Relaxed structures: Cu2ZnGeS4

In Cu2ZnGeS4, one Cu atom in 8 was replaced by Ca, Fe or Pt. All runs used one cell of 32 atoms, in which the atoms and the lattice relaxed.

Ca substituting for Cu in Cu2ZnGeS4 (Pmn21), 1 in 8, relaxed in r2SCAN:
32
Lattice="-0.0142 6.6435 6.2006 0.0012 -6.6578 6.2159 7.5065 -0.0159 6.2004" pbc="T T T"
Cu 1.873 1.119 3.102
S 1.876 -1.1 3.764
S 0 2.135 3.995
Cu 5.595 -1.116 6.155
Zn 3.847 2.423 6.194
Ca 1.816 -1.009 6.455
S 1.804 -5.623 7.013
S 5.606 1.025 7.009
S 3.968 -2.404 7.123
S 1.843 1.545 7.145
Zn 7.491 -2.323 9.303
Cu 5.636 1.085 9.311
Ge 3.772 4.4 9.279
Ge 3.808 -2.286 9.407
Cu 1.873 1.14 9.414
S 1.859 -1.089 9.996
S 3.767 -4.474 10.104
S 5.67 -1.094 10.095
S 3.785 2.18 10.1
S 5.605 5.583 10.096
Cu 1.841 -1.136 12.313
Cu 5.67 -1.108 12.356
Zn 3.767 2.096 12.411
Ge 7.445 2.322 12.445
Ge 7.455 -4.585 12.451
S 7.463 4.448 13.139
S 3.753 -2.057 13.165
S 5.743 1.026 13.227
S 7.238 -2.527 13.314
Cu 5.629 1.087 15.512
Zn 7.442 -2.348 15.664
S 7.476 2.131 16.394

Ca substituting for Cu in Cu2ZnGeS4 (Pmn21), 1 in 8, relaxed in PBEsol:
32
Lattice="-0.0144 6.5844 6.1612 0.0022 -6.5935 6.171 7.4657 -0.014 6.1587" pbc="T T T"
Cu 1.867 1.104 3.086
S 1.867 -1.093 3.723
S 0.003 2.101 3.935
Cu 5.552 -1.102 6.118
Zn 3.829 2.387 6.153
Ca 1.814 -0.981 6.397
S 1.82 -5.586 6.977
S 5.557 1.004 6.976
S 3.946 -2.373 7.066
S 1.842 1.546 7.112
Zn 7.442 -2.306 9.226
Cu 5.609 1.085 9.248
Ge 3.758 4.359 9.214
Cu 1.862 1.132 9.347
Ge 3.786 -2.258 9.357
S 3.746 -4.459 10.032
S 1.842 -1.057 9.965
S 5.656 -1.059 10.04
S 3.764 2.155 10.02
S 5.575 5.541 10.038
Cu 1.835 -1.124 12.253
Cu 5.653 -1.097 12.282
Zn 3.739 2.083 12.331
Ge 7.418 -4.543 12.362
Ge 7.392 2.307 12.357
S 7.418 4.449 13.044
S 3.742 -2.031 13.065
S 5.68 1.005 13.145
S 7.202 -2.472 13.224
Cu 5.593 1.082 15.405
Zn 7.413 -2.316 15.552
S 7.431 2.102 16.249

Fe substituting for Cu in Cu2ZnGeS4 (Pmn21), 1 in 8, spin-polarized, relaxed in r2SCAN:
32
Lattice="-0.0153 6.4956 6.1699 0.0068 -6.5078 6.1827 7.4178 -0.0189 6.1712" pbc="T T T"
Zn 0.004 -2.228 3.137
Cu 1.86 1.1 3.08
S 1.91 -1.054 3.91
Fe 1.832 -1.116 6.239
Cu 5.583 -1.11 6.154
Zn 3.707 2.221 6.208
S 1.816 -5.46 6.986
S 3.727 -2.106 7.027
S 1.8 1.044 6.973
S 5.595 1.034 6.975
Cu 1.848 1.075 9.25
Cu 5.553 1.079 9.25
Ge 3.716 -2.191 9.304
Ge 3.693 4.313 9.286
S 3.702 2.191 10.026
S 5.504 5.43 10.05
S 3.718 -4.31 10.052
S 1.898 -1.074 10.067
S 5.525 -1.071 10.068
S -0.004 2.086 10.127
S 7.409 2.07 10.13
Cu 1.852 -1.119 12.342
Cu 5.575 -1.111 12.343
Ge 7.416 -4.383 12.386
Zn 3.69 2.209 12.367
Ge 7.4 2.167 12.389
S 5.585 1.046 13.147
S 7.405 4.29 13.133
S 7.396 -2.252 13.15
S 3.714 -2.115 13.213
Cu 5.55 1.08 15.422
Zn 7.406 -2.268 15.504

Fe substituting for Cu in Cu2ZnGeS4 (Pmn21), 1 in 8, spin-polarized, relaxed in PBEsol:
32
Lattice="-0.0139 6.4374 6.1258 0.0073 -6.4495 6.1386 7.3757 -0.0182 6.1282" pbc="T T T"
Zn 0.006 -2.2 3.12
Cu 1.85 1.088 3.066
S 1.882 -1.023 3.927
Cu 5.543 -1.106 6.114
Ge 0.004 -4.325 6.167
Fe 1.814 -1.106 6.19
Zn 3.688 2.191 6.162
S 3.678 -2.06 6.935
S 1.811 0.989 6.926
S 5.554 1.009 6.937
S 1.823 -5.428 6.952
Ge 3.693 -2.17 9.231
Cu 1.842 1.059 9.178
Cu 5.523 1.07 9.186
Ge 3.667 4.274 9.225
S 3.698 -4.3 9.978
S 1.875 -1.051 10.013
S 5.505 -1.046 10.009
S 7.367 2.046 10.033
S 0.002 2.057 10.025
S 3.681 2.139 9.951
S 5.487 5.396 9.987
Cu 1.845 -1.114 12.263
Cu 5.552 -1.099 12.263
Ge 7.366 2.147 12.303
Zn 3.665 2.192 12.274
S 7.373 -2.19 13.048
S 7.361 4.283 13.045
S 3.7 -2.091 13.096
S 5.538 1.029 13.064
Cu 5.521 1.073 15.315
Zn 7.368 -2.239 15.391

Pt substituting for Cu in Cu2ZnGeS4 (Pmn21), 1 in 8, spin-polarized, relaxed in r2SCAN:
32
Lattice="-0.0313 6.5453 6.1946 -0.0702 -6.5526 6.2023 7.3301 0.0186 6.1368" pbc="T T T"
Cu 1.865 1.203 3.056
Zn 0.002 -2.252 3.203
S 1.947 -0.985 3.723
S -0.005 2.105 4.025
Pt 1.501 -1.547 5.886
Cu 5.429 -1.117 6.179
Zn 3.629 2.272 6.208
Ge -0.021 2.193 6.283
S 1.75 -5.49 6.986
S 3.54 -2.077 7.007
S 1.768 1.132 7.028
S 5.511 1.05 6.959
Cu 5.482 1.126 9.24
Ge 3.702 4.368 9.24
Ge 3.604 -2.148 9.299
Cu 1.781 1.166 9.292
Zn -0.059 -2.255 9.518
S 5.429 -1.03 10.048
S 3.653 2.269 10.034
S 3.626 -4.263 10.058
S 1.826 -1.012 10.11
S 5.438 5.529 10.083
Cu 5.532 -1.084 12.337
Ge 7.252 -4.391 12.388
Cu 1.716 -1.129 12.398
Zn 3.577 2.286 12.38
S 5.481 1.093 13.148
S 7.258 4.343 13.143
S 3.633 -2.086 13.195
S 7.158 -2.331 13.314
Cu 5.409 1.118 15.425
S 7.238 2.125 16.323

Pt substituting for Cu in Cu2ZnGeS4 (Pmn21), 1 in 8, spin-polarized, relaxed in PBEsol:
32
Lattice="-0.0332 6.4698 6.141 -0.0508 -6.498 6.171 7.2976 -0.0038 6.1047" pbc="T T T"
Cu 1.856 1.192 3.027
Zn 0.016 -2.225 3.196
S 1.929 -0.962 3.71
S -0.003 2.065 3.969
Pt 1.505 -1.454 5.88
Cu 5.415 -1.132 6.154
Ge -0.02 2.156 6.235
Zn 3.611 2.207 6.171
S 3.528 -2.069 6.945
S 5.482 1.007 6.926
S 1.768 -5.459 6.954
S 1.759 1.035 6.963
Ge 3.614 -2.16 9.24
Cu 1.787 1.115 9.208
Cu 5.46 1.094 9.18
Ge 3.682 4.3 9.177
Zn -0.043 -2.246 9.46
S 3.631 -4.281 10.007
S 5.431 -1.026 10.006
S 3.634 2.19 9.961
S 5.423 5.463 10.029
S 1.83 -1.015 10.057
S -0.065 2.061 10.082
Ge 7.245 -4.359 12.314
Cu 1.725 -1.144 12.318
Cu 5.504 -1.101 12.266
Zn 3.572 2.231 12.291
S 3.624 -2.096 13.088
S 5.445 1.037 13.08
S 7.233 4.291 13.064
S 7.129 -2.298 13.24
Cu 5.403 1.073 15.333
